Relaxed structures: Zn17CdSe18

A second Cd atom was put on Zn sites at different distances from the first, in Cd-doped ZnSe. All runs used one cell of 36 atoms, in which the atoms and the lattice relaxed.

Zn17CdSe18 (Cm), relaxed in HSE06:
{"group": "Cm", "cell": {"a": 7.009, "b": 12.14, "c": 19.988, "beta": 96.72}, "sites": [["Cd", "2a", 0.2776, 0.5, 0.3331], ["Se", "2a", 0.0707, 0.5, 0.7086], ["Se", "2a", 0.1443, 0, 0.3778], ["Se", "2a", 0.2338, 0.5, 0.2007], ["Se", "2a", 0.3454, 0, 0.0399], ["Se", "2a", 0.3472, 0.5, 0.5413], ["Se", "2a", 0.4579, 0.5, 0.8748], ["Se", "4b", 0.0691, 0.1661, 0.7088], ["Se", "4b", 0.1166, 0.3241, 0.3778], ["Se", "4b", 0.236, 0.1666, 0.2076], ["Se", "4b", 0.3472, 0.3326, 0.0399], ["Se", "4b", 0.3481, 0.1667, 0.5443], ["Se", "4b", 0.4582, 0.1665, 0.8744], ["Zn", "2a", 0.1115, 0.5, 0.8331], ["Zn", "2a", 0.1707, 0, 0.5022], ["Zn", "2a", 0.3852, 0, 0.1643], ["Zn", "2a", 0.3889, 0.5, 0.6662], ["Zn", "2a", 0.4989, 0.5, 0.9991], ["Zn", "4b", 0.1108, 0.1664, 0.8334], ["Zn", "4b", 0.1657, 0.3317, 0.5022], ["Zn", "4b", 0.2774, 0.1667, 0.3325], ["Zn", "4b", 0.3895, 0.1667, 0.6685], ["Zn", "4b", 0.3898, 0.3317, 0.1643], ["Zn", "4b", 0.5, 0.1663, 0.9989]]}

Zn17CdSe18 (Cm), relaxed in PBEsol:
{"group": "Cm", "cell": {"a": 6.926, "b": 11.994, "c": 19.757, "beta": 96.72}, "sites": [["Cd", "2a", 0.2775, 0.5, 0.333], ["Se", "2a", 0.0709, 0.5, 0.7086], ["Se", "2a", 0.1452, 0, 0.378], ["Se", "2a", 0.2338, 0.5, 0.2004], ["Se", "2a", 0.3453, 0, 0.0399], ["Se", "2a", 0.3472, 0.5, 0.5413], ["Se", "2a", 0.4577, 0.5, 0.8749], ["Se", "4b", 0.0691, 0.166, 0.7088], ["Se", "4b", 0.1161, 0.3236, 0.378], ["Se", "4b", 0.2361, 0.1666, 0.2076], ["Se", "4b", 0.3472, 0.3325, 0.0399], ["Se", "4b", 0.3482, 0.1667, 0.5445], ["Se", "4b", 0.4581, 0.1665, 0.8745], ["Zn", "2a", 0.1115, 0.5, 0.8331], ["Zn", "2a", 0.1709, 0, 0.5023], ["Zn", "2a", 0.3851, 0, 0.1643], ["Zn", "2a", 0.3889, 0.5, 0.666], ["Zn", "2a", 0.4987, 0.5, 0.9992], ["Zn", "4b", 0, 0.3338, 0.9988], ["Zn", "4b", 0.1107, 0.1664, 0.8335], ["Zn", "4b", 0.1657, 0.3316, 0.5023], ["Zn", "4b", 0.2772, 0.1667, 0.3322], ["Zn", "4b", 0.3896, 0.1667, 0.6686], ["Zn", "4b", 0.39, 0.3316, 0.1643]]}

Zn17CdSe18 (Cm), relaxed in r2SCAN:
{"group": "Cm", "cell": {"a": 6.966, "b": 12.065, "c": 19.875, "beta": 96.71}, "sites": [["Cd", "2a", 0.2776, 0.5, 0.3331], ["Se", "2a", 0.0708, 0.5, 0.7086], ["Se", "2a", 0.1458, 0, 0.378], ["Se", "2a", 0.2336, 0.5, 0.2002], ["Se", "2a", 0.3452, 0, 0.0399], ["Se", "2a", 0.3471, 0.5, 0.5412], ["Se", "2a", 0.4578, 0.5, 0.8749], ["Se", "4b", 0.0691, 0.1661, 0.7088], ["Se", "4b", 0.1159, 0.3234, 0.378], ["Se", "4b", 0.236, 0.1666, 0.2076], ["Se", "4b", 0.3473, 0.3325, 0.0399], ["Se", "4b", 0.3482, 0.1667, 0.5446], ["Se", "4b", 0.4582, 0.1665, 0.8745], ["Zn", "2a", 0.1115, 0.5, 0.8331], ["Zn", "2a", 0.171, 0, 0.5023], ["Zn", "2a", 0.3849, 0, 0.1642], ["Zn", "2a", 0.3889, 0.5, 0.666], ["Zn", "2a", 0.4988, 0.5, 0.9991], ["Zn", "4b", 0, 0.3338, 0.9988], ["Zn", "4b", 0.1108, 0.1664, 0.8335], ["Zn", "4b", 0.1656, 0.3316, 0.5023], ["Zn", "4b", 0.2773, 0.1667, 0.3323], ["Zn", "4b", 0.3895, 0.1667, 0.6686], ["Zn", "4b", 0.3899, 0.3316, 0.1642]]}

Zn17CdSe18 (Cm), relaxed in r2SCAN+rVV10:
{"group": "Cm", "cell": {"a": 6.934, "b": 12.009, "c": 19.789, "beta": 96.71}, "sites": [["Cd", "2a", 0.2776, 0.5, 0.3331], ["Se", "2a", 0.071, 0.5, 0.7086], ["Se", "2a", 0.146, 0, 0.3781], ["Se", "2a", 0.2337, 0.5, 0.2002], ["Se", "2a", 0.3452, 0, 0.0399], ["Se", "2a", 0.3471, 0.5, 0.5412], ["Se", "2a", 0.4578, 0.5, 0.875], ["Se", "4b", 0.0691, 0.166, 0.7089], ["Se", "4b", 0.1158, 0.3233, 0.3781], ["Se", "4b", 0.236, 0.1666, 0.2076], ["Se", "4b", 0.3473, 0.3324, 0.0399], ["Se", "4b", 0.3482, 0.1667, 0.5446], ["Se", "4b", 0.4582, 0.1665, 0.8745], ["Zn", "2a", 0.1115, 0.5, 0.8331], ["Zn", "2a", 0.1711, 0, 0.5023], ["Zn", "2a", 0.3849, 0, 0.1642], ["Zn", "2a", 0.3889, 0.5, 0.6659], ["Zn", "2a", 0.4986, 0.5, 0.9992], ["Zn", "4b", 0.0001, 0.3339, 0.9988], ["Zn", "4b", 0.1107, 0.1663, 0.8335], ["Zn", "4b", 0.1656, 0.3315, 0.5023], ["Zn", "4b", 0.2773, 0.1667, 0.3322], ["Zn", "4b", 0.3895, 0.1667, 0.6686], ["Zn", "4b", 0.3899, 0.3315, 0.1642]]}

Zn8CdSe9 (Cm), close pair, relaxed in HSE06:
{"group": "Cm", "cell": {"a": 7.036, "b": 12.186, "c": 20.099, "beta": 96.71}, "sites": [["Cd", "4b", 0.4437, 0.3333, 0.3313], ["Se", "2a", 0.0141, 0, 0.0381], ["Se", "2a", 0.0157, 0.5, 0.5471], ["Se", "2a", 0.1248, 0.5, 0.8738], ["Se", "2a", 0.2356, 0, 0.7096], ["Se", "2a", 0.2772, 0.5, 0.3814], ["Se", "2a", 0.4026, 0, 0.2076], ["Se", "4b", 0.012, 0.3341, 0.0381], ["Se", "4b", 0.0148, 0.1666, 0.5445], ["Se", "4b", 0.1244, 0.1668, 0.8741], ["Se", "4b", 0.237, 0.3329, 0.7093], ["Se", "4b", 0.3019, 0.1584, 0.3814], ["Se", "4b", 0.4, 0.3333, 0.1995], ["Zn", "2a", 0.0567, 0.5, 0.6704], ["Zn", "2a", 0.058, 0, 0.1618], ["Zn", "2a", 0.1666, 0.5, 0.9975], ["Zn", "2a", 0.2773, 0, 0.8335], ["Zn", "2a", 0.332, 0.5, 0.5049], ["Zn", "2a", 0.4442, 0, 0.3329], ["Zn", "4b", 0.0521, 0.3354, 0.1618], ["Zn", "4b", 0.0562, 0.1666, 0.6683], ["Zn", "4b", 0.1655, 0.1671, 0.9977], ["Zn", "4b", 0.2779, 0.3331, 0.8332], ["Zn", "4b", 0.3364, 0.1652, 0.5049]]}

Zn8CdSe9 (started in Cm), close pair, relaxed in PBEsol:
36
Lattice="0.0002 6.9514 0.0002 6.0202 -3.4755 0.0002 -2.0079 -1.1593 -19.7383" pbc="T T T"
Se 4.012 -2.305 -18.989
Se 2.016 1.151 -18.989
Se -0.01 4.629 -18.989
Zn 4.011 -2.287 -16.548
Zn 2.031 1.141 -16.548
Zn -0.029 4.617 -16.548
Se -0.003 -0.001 -15.81
Se 2.005 3.474 -15.81
Se 4.012 -0.001 -15.64
Cd 0 0 -13.207
Zn 4.014 0 -13.175
Cd 2.007 3.476 -13.207
Se 2.111 -1.099 -12.204
Se 4.014 2.198 -12.203
Se -0.103 2.377 -12.204
Zn 2.024 -1.148 -9.767
Zn -0.019 2.327 -9.767
Zn 4.013 2.296 -9.766
Se -0.001 -0.001 -8.989
Se 2.006 3.476 -8.989
Se 4.013 0 -8.931
Zn -0.001 -0.002 -6.547
Zn 4.013 0 -6.501
Zn 2.005 3.476 -6.547
Se 4.012 -2.325 -5.736
Se 1.999 1.162 -5.736
Se 0.006 4.638 -5.73
Zn 4.014 -2.32 -3.291
Zn 2.004 1.161 -3.291
Zn 0.004 4.637 -3.283
Se 0.001 0.004 -2.484
Se 4.012 0 -2.492
Se 2.01 3.475 -2.484
Zn 4.008 -0.003 -0.051
Zn 0 0.007 -0.045
Zn 2.013 3.472 -0.045

Zn8CdSe9 (Cm), close pair, relaxed in r2SCAN:
{"group": "Cm", "cell": {"a": 6.993, "b": 12.112, "c": 19.999, "beta": 96.7}, "sites": [["Cd", "4b", 0.4435, 0.3333, 0.3308], ["Se", "2a", 0.0142, 0, 0.0378], ["Se", "2a", 0.0158, 0.5, 0.5476], ["Se", "2a", 0.1249, 0.5, 0.8738], ["Se", "2a", 0.2356, 0, 0.7097], ["Se", "2a", 0.2765, 0.5, 0.3819], ["Se", "2a", 0.4027, 0, 0.2078], ["Se", "4b", 0.0118, 0.3343, 0.0378], ["Se", "4b", 0.0149, 0.1666, 0.5447], ["Se", "4b", 0.1244, 0.1669, 0.8741], ["Se", "4b", 0.2371, 0.3328, 0.7095], ["Se", "4b", 0.3025, 0.158, 0.3819], ["Se", "4b", 0.3998, 0.3333, 0.1987], ["Zn", "2a", 0.0568, 0.5, 0.6706], ["Zn", "2a", 0.0585, 0, 0.1614], ["Zn", "2a", 0.1667, 0.5, 0.9973], ["Zn", "2a", 0.2773, 0, 0.8336], ["Zn", "2a", 0.332, 0.5, 0.5053], ["Zn", "2a", 0.4442, 0, 0.333], ["Zn", "4b", 0.0517, 0.3357, 0.1614], ["Zn", "4b", 0.0563, 0.1666, 0.6684], ["Zn", "4b", 0.1654, 0.1672, 0.9976], ["Zn", "4b", 0.2779, 0.3331, 0.8332], ["Zn", "4b", 0.3366, 0.1652, 0.5053]]}

Zn8CdSe9 (Cm), close pair, relaxed in r2SCAN+rVV10:
{"group": "Cm", "cell": {"a": 6.96, "b": 12.054, "c": 19.913, "beta": 96.7}, "sites": [["Cd", "4b", 0.4434, 0.3333, 0.3306], ["Se", "2a", 0.0143, 0, 0.0378], ["Se", "2a", 0.0158, 0.5, 0.5477], ["Se", "2a", 0.1249, 0.5, 0.8738], ["Se", "2a", 0.2355, 0, 0.7098], ["Se", "2a", 0.2765, 0.5, 0.382], ["Se", "2a", 0.4028, 0, 0.2078], ["Se", "4b", 0.0118, 0.3343, 0.0378], ["Se", "4b", 0.0149, 0.1666, 0.5447], ["Se", "4b", 0.1244, 0.1669, 0.8742], ["Se", "4b", 0.2372, 0.3328, 0.7095], ["Se", "4b", 0.3025, 0.158, 0.382], ["Se", "4b", 0.3998, 0.3333, 0.1986], ["Zn", "2a", 0.0568, 0.5, 0.6707], ["Zn", "2a", 0.0588, 0, 0.1614], ["Zn", "2a", 0.1669, 0.5, 0.9973], ["Zn", "2a", 0.2772, 0, 0.8337], ["Zn", "2a", 0.332, 0.5, 0.5053], ["Zn", "2a", 0.4441, 0, 0.3328], ["Zn", "4b", 0.0516, 0.3358, 0.1614], ["Zn", "4b", 0.0563, 0.1666, 0.6683], ["Zn", "4b", 0.1653, 0.1672, 0.9976], ["Zn", "4b", 0.2779, 0.3331, 0.8332], ["Zn", "4b", 0.3366, 0.1652, 0.5053]]}

Zn8CdSe9 (Cm), middle pair, relaxed in HSE06:
{"group": "Cm", "cell": {"a": 7.039, "b": 12.191, "c": 20.069, "beta": 96.72}, "sites": [["Cd", "2a", 0.1112, 0, 0.3343], ["Cd", "2a", 0.2223, 0, 0.6664], ["Se", "2a", 0.0421, 0, 0.1254], ["Se", "2a", 0.1551, 0.5, 0.9595], ["Se", "2a", 0.1555, 0, 0.4666], ["Se", "2a", 0.2665, 0, 0.7988], ["Se", "2a", 0.3545, 0.5, 0.6241], ["Se", "2a", 0.446, 0, 0.2884], ["Se", "4b", 0.0409, 0.3335, 0.1229], ["Se", "4b", 0.1521, 0.3333, 0.4562], ["Se", "4b", 0.1522, 0.1668, 0.9595], ["Se", "4b", 0.2642, 0.3332, 0.7933], ["Se", "4b", 0.385, 0.1768, 0.624], ["Se", "4b", 0.4209, 0.325, 0.2882], ["Zn", "2a", 0.001, 0, 0.001], ["Zn", "2a", 0.1145, 0.5, 0.8355], ["Zn", "2a", 0.3265, 0.5, 0.5001], ["Zn", "2a", 0.3909, 0, 0.1645], ["Zn", "4b", 0.1104, 0.1675, 0.8355], ["Zn", "4b", 0.1106, 0.3333, 0.332], ["Zn", "4b", 0.2231, 0.3333, 0.6692], ["Zn", "4b", 0.3368, 0.1701, 0.5001], ["Zn", "4b", 0.3868, 0.332, 0.1642], ["Zn", "4b", 0.4994, 0.1663, 0.9992]]}

Zn8CdSe9 (Cm), middle pair, relaxed in PBEsol:
{"group": "Cm", "cell": {"a": 6.956, "b": 12.046, "c": 19.839, "beta": 96.72}, "sites": [["Cd", "2a", 0.1112, 0, 0.3347], ["Cd", "2a", 0.2224, 0, 0.6663], ["Se", "2a", 0.0422, 0, 0.1254], ["Se", "2a", 0.1553, 0.5, 0.9595], ["Se", "2a", 0.1557, 0, 0.4672], ["Se", "2a", 0.2666, 0, 0.799], ["Se", "2a", 0.3534, 0.5, 0.624], ["Se", "2a", 0.4465, 0, 0.2882], ["Se", "4b", 0.0409, 0.3335, 0.1228], ["Se", "4b", 0.152, 0.3333, 0.456], ["Se", "4b", 0.1521, 0.1668, 0.9595], ["Se", "4b", 0.2641, 0.3331, 0.7935], ["Se", "4b", 0.3856, 0.1774, 0.6239], ["Se", "4b", 0.4205, 0.3247, 0.288], ["Zn", "2a", 0.0011, 0, 0.0011], ["Zn", "2a", 0.1145, 0.5, 0.8356], ["Zn", "2a", 0.326, 0.5, 0.5001], ["Zn", "2a", 0.3909, 0, 0.1643], ["Zn", "4b", 0.1103, 0.1675, 0.8356], ["Zn", "4b", 0.1106, 0.3333, 0.332], ["Zn", "4b", 0.2233, 0.3333, 0.6696], ["Zn", "4b", 0.337, 0.1703, 0.5], ["Zn", "4b", 0.3868, 0.332, 0.164], ["Zn", "4b", 0.4994, 0.1663, 0.9991]]}

Zn8CdSe9 (Cm), middle pair, relaxed in r2SCAN:
{"group": "Cm", "cell": {"a": 6.998, "b": 12.12, "c": 19.96, "beta": 96.72}, "sites": [["Cd", "2a", 0.1112, 0, 0.3346], ["Cd", "2a", 0.2223, 0, 0.6662], ["Se", "2a", 0.0422, 0, 0.1255], ["Se", "2a", 0.1553, 0.5, 0.9595], ["Se", "2a", 0.1558, 0, 0.4674], ["Se", "2a", 0.2667, 0, 0.7992], ["Se", "2a", 0.3527, 0.5, 0.624], ["Se", "2a", 0.4471, 0, 0.2881], ["Se", "4b", 0.0408, 0.3335, 0.1227], ["Se", "4b", 0.152, 0.3333, 0.456], ["Se", "4b", 0.1521, 0.1668, 0.9595], ["Se", "4b", 0.2642, 0.3332, 0.7935], ["Se", "4b", 0.3859, 0.1777, 0.6239], ["Se", "4b", 0.4202, 0.3244, 0.2879], ["Zn", "2a", 0.0011, 0, 0.0011], ["Zn", "2a", 0.1146, 0.5, 0.8357], ["Zn", "2a", 0.3259, 0.5, 0.5001], ["Zn", "2a", 0.391, 0, 0.1643], ["Zn", "4b", 0.1104, 0.1675, 0.8357], ["Zn", "4b", 0.1106, 0.3333, 0.3319], ["Zn", "4b", 0.2233, 0.3333, 0.6695], ["Zn", "4b", 0.3371, 0.1704, 0.5001], ["Zn", "4b", 0.3866, 0.3319, 0.164], ["Zn", "4b", 0.4993, 0.1663, 0.9991]]}

Zn8CdSe9 (Cm), middle pair, relaxed in r2SCAN+rVV10:
{"group": "Cm", "cell": {"a": 6.965, "b": 12.062, "c": 19.871, "beta": 96.71}, "sites": [["Cd", "2a", 0.1112, 0, 0.3348], ["Cd", "2a", 0.2223, 0, 0.666], ["Se", "2a", 0.0422, 0, 0.1255], ["Se", "2a", 0.1554, 0.5, 0.9595], ["Se", "2a", 0.1558, 0, 0.4676], ["Se", "2a", 0.2667, 0, 0.7991], ["Se", "2a", 0.3523, 0.5, 0.624], ["Se", "2a", 0.447, 0, 0.2881], ["Se", "4b", 0.0408, 0.3335, 0.1227], ["Se", "4b", 0.152, 0.3333, 0.4559], ["Se", "4b", 0.152, 0.1668, 0.9595], ["Se", "4b", 0.2642, 0.3331, 0.7936], ["Se", "4b", 0.3861, 0.1779, 0.6239], ["Se", "4b", 0.4202, 0.3244, 0.2878], ["Zn", "2a", 0.0012, 0, 0.0012], ["Zn", "2a", 0.1146, 0.5, 0.8357], ["Zn", "2a", 0.3257, 0.5, 0.5001], ["Zn", "2a", 0.3909, 0, 0.1643], ["Zn", "4b", 0.1104, 0.1675, 0.8357], ["Zn", "4b", 0.1106, 0.3333, 0.3319], ["Zn", "4b", 0.2234, 0.3333, 0.6697], ["Zn", "4b", 0.3372, 0.1705, 0.5001], ["Zn", "4b", 0.3866, 0.3319, 0.1639], ["Zn", "4b", 0.4993, 0.1662, 0.999]]}

Zn8CdSe9 (P1), far pair, relaxed in HSE06:
36
Lattice="0 7.0391 0.0001 6.0962 -3.5195 0 -2.0323 -1.1736 -19.9323" pbc="T T T"
Zn -2.027 -1.17 -19.912
Zn 0.001 2.34 -19.918
Se 4.05 -2.337 -19.126
Se 2.041 1.17 -19.126
Se 0.006 4.685 -19.126
Zn 4.041 -2.329 -16.655
Zn 2.052 1.176 -16.655
Zn -0.001 4.671 -16.655
Se -0.004 0.001 -15.948
Se 4.065 0.001 -15.794
Se 2.031 3.516 -15.813
Cd 0 0 -13.322
Zn 4.065 0 -13.306
Zn 2.032 3.519 -13.337
Se 2.135 -1.243 -12.438
Se 3.952 2.292 -12.437
Se 0.009 2.471 -12.437
Zn 2.034 -1.196 -9.967
Zn 0.018 2.36 -9.966
Zn 4.043 2.355 -9.966
Se 0 0 -9.154
Se 4.064 0 -9.223
Se 2.032 3.52 -9.096
Zn -0.001 -0.001 -6.666
Cd 4.065 -0.001 -6.596
Zn 2.032 3.52 -6.621
Se 4.071 -2.483 -5.745
Se 1.911 1.235 -5.749
Se 0.114 4.766 -5.745
Zn 4.068 -2.372 -3.274
Zn 2.009 1.183 -3.28
Zn 0.021 4.708 -3.273
Se 4.063 0.001 -2.51
Se 2.033 3.517 -2.451
Se 0.003 0.002 -2.443
Zn 4.06 0.002 -0.029

Zn8CdSe9 (P1), far pair, relaxed in PBEsol:
36
Lattice="0.0002 6.9557 0.0002 6.0239 -3.4777 0.0001 -2.0088 -1.16 -19.7041" pbc="T T T"
Zn -2.002 -1.156 -19.68
Zn 0 2.311 -19.687
Se 4 -2.307 -18.907
Se 2.017 1.155 -18.908
Se 0.007 4.629 -18.908
Zn 3.99 -2.3 -16.466
Zn 2.029 1.161 -16.466
Zn -0.002 4.613 -16.466
Se -0.006 0 -15.774
Se 4.016 0.001 -15.612
Se 2.006 3.473 -15.635
Cd 0 0 -13.172
Zn 4.017 0 -13.158
Zn 2.008 3.477 -13.192
Se 2.115 -1.232 -12.294
Se 3.9 2.263 -12.292
Se 0.01 2.448 -12.292
Zn 2.009 -1.183 -9.852
Zn 0.019 2.331 -9.85
Zn 3.994 2.328 -9.85
Se -0.001 -0.001 -9.052
Se 4.015 -0.001 -9.119
Se 2.007 3.478 -8.989
Zn -0.002 -0.001 -6.598
Cd 4.016 -0.001 -6.516
Zn 2.007 3.479 -6.548
Se 4.023 -2.461 -5.675
Se 1.88 1.223 -5.68
Se 0.118 4.714 -5.674
Zn 4.021 -2.344 -3.233
Zn 1.985 1.17 -3.24
Zn 0.022 4.654 -3.232
Se 4.015 0.002 -2.484
Se 0.004 0.002 -2.411
Se 2.01 3.476 -2.42
Zn 4.011 0.003 -0.032

Zn8CdSe9 (P1), far pair, relaxed in r2SCAN:
36
Lattice="0.0001 6.9981 0.0002 6.0607 -3.499 0 -2.0206 -1.1668 -19.8237" pbc="T T T"
Zn -2.015 -1.163 -19.8
Zn 0.001 2.326 -19.807
Se 4.024 -2.322 -19.023
Se 2.03 1.162 -19.023
Se 0.007 4.657 -19.023
Zn 4.015 -2.314 -16.567
Zn 2.041 1.169 -16.568
Zn -0.001 4.642 -16.567
Se -0.005 0.001 -15.873
Se 4.041 0.001 -15.709
Se 2.019 3.495 -15.729
Cd 0 0.001 -13.251
Zn 2.021 3.498 -13.27
Zn 4.041 0.001 -13.237
Se 2.131 -1.241 -12.369
Se 3.92 2.275 -12.367
Se 0.01 2.467 -12.367
Zn 2.023 -1.19 -9.912
Zn 0.019 2.347 -9.911
Zn 4.018 2.341 -9.911
Se 4.04 0 -9.175
Se -0.001 0 -9.107
Se 2.02 3.499 -9.043
Zn -0.001 -0.001 -6.636
Cd 4.041 -0.001 -6.552
Zn 2.02 3.5 -6.586
Se 4.048 -2.481 -5.708
Se 1.889 1.233 -5.713
Se 0.123 4.745 -5.708
Zn 4.045 -2.36 -3.253
Zn 1.995 1.178 -3.26
Zn 0.023 4.682 -3.252
Se 4.039 0.001 -2.499
Se 0.003 0.002 -2.425
Se 2.021 3.497 -2.433
Zn 4.035 0.003 -0.032

Zn8CdSe9 (P1), far pair, relaxed in r2SCAN+rVV10:
36
Lattice="0.0001 6.9651 0.0002 6.0321 -3.4825 0 -2.0112 -1.1614 -19.7352" pbc="T T T"
Zn -2.004 -1.157 -19.709
Zn 0.001 2.314 -19.717
Se 4.004 -2.31 -18.938
Se 2.02 1.156 -18.938
Se 0.008 4.635 -18.938
Zn 3.995 -2.302 -16.493
Zn 2.032 1.163 -16.494
Zn -0.001 4.62 -16.494
Se -0.006 0.001 -15.803
Se 2.009 3.478 -15.66
Se 4.022 0.001 -15.638
Cd 0 0.001 -13.192
Zn 4.022 0.001 -13.18
Zn 2.011 3.482 -13.215
Se 2.122 -1.236 -12.313
Se 3.9 2.264 -12.311
Se 0.01 2.456 -12.311
Zn 2.014 -1.185 -9.868
Zn 0.019 2.337 -9.866
Zn 3.998 2.33 -9.866
Se -0.001 -0.001 -9.069
Se 4.021 0 -9.132
Se 2.01 3.483 -9.002
Zn -0.001 -0.001 -6.612
Zn 2.01 3.483 -6.558
Cd 4.022 -0.001 -6.519
Se 4.029 -2.471 -5.682
Se 1.877 1.227 -5.687
Se 0.124 4.724 -5.681
Zn 4.026 -2.35 -3.237
Zn 1.985 1.172 -3.245
Zn 0.024 4.661 -3.236
Se 4.02 0.001 -2.49
Se 0.003 0.002 -2.412
Se 2.012 3.48 -2.421
Zn 4.016 0.003 -0.035

ZnSe (Cm), relaxed in HSE06:
{"group": "Cm", "cell": {"a": 6.98, "b": 4.03, "c": 19.903, "beta": 96.72}, "sites": [["Se", "2a", 0.0695, 0.5, 0.7082], ["Se", "2a", 0.1248, 0, 0.3747], ["Se", "2a", 0.2362, 0.5, 0.2082], ["Se", "2a", 0.3472, 0, 0.0417], ["Se", "2a", 0.3472, 0.5, 0.5417], ["Se", "2a", 0.4583, 0.5, 0.8752], ["Zn", "2a", 0.111, 0.5, 0.8333], ["Zn", "2a", 0.1666, 0, 0.4998], ["Zn", "2a", 0.2776, 0.5, 0.333], ["Zn", "2a", 0.3889, 0.5, 0.6665], ["Zn", "2a", 0.389, 0, 0.1666], ["Zn", "2a", 0.5, 0.5, 0]]}

ZnSe (Cm), relaxed in r2SCAN+rVV10:
{"group": "Cm", "cell": {"a": 6.904, "b": 3.986, "c": 19.7, "beta": 96.71}, "sites": [["Se", "2a", 0.0417, 0, 0.1247], ["Se", "2a", 0.1527, 0, 0.4583], ["Se", "2a", 0.1528, 0.5, 0.9583], ["Se", "2a", 0.2638, 0, 0.7918], ["Se", "2a", 0.3752, 0.5, 0.6253], ["Se", "2a", 0.4305, 0, 0.2918], ["Zn", "2a", 0, 0, 0.9999], ["Zn", "2a", 0.111, 0.5, 0.8335], ["Zn", "2a", 0.1111, 0, 0.3335], ["Zn", "2a", 0.2225, 0, 0.6671], ["Zn", "2a", 0.3334, 0.5, 0.5002], ["Zn", "2a", 0.389, 0, 0.1667]]}
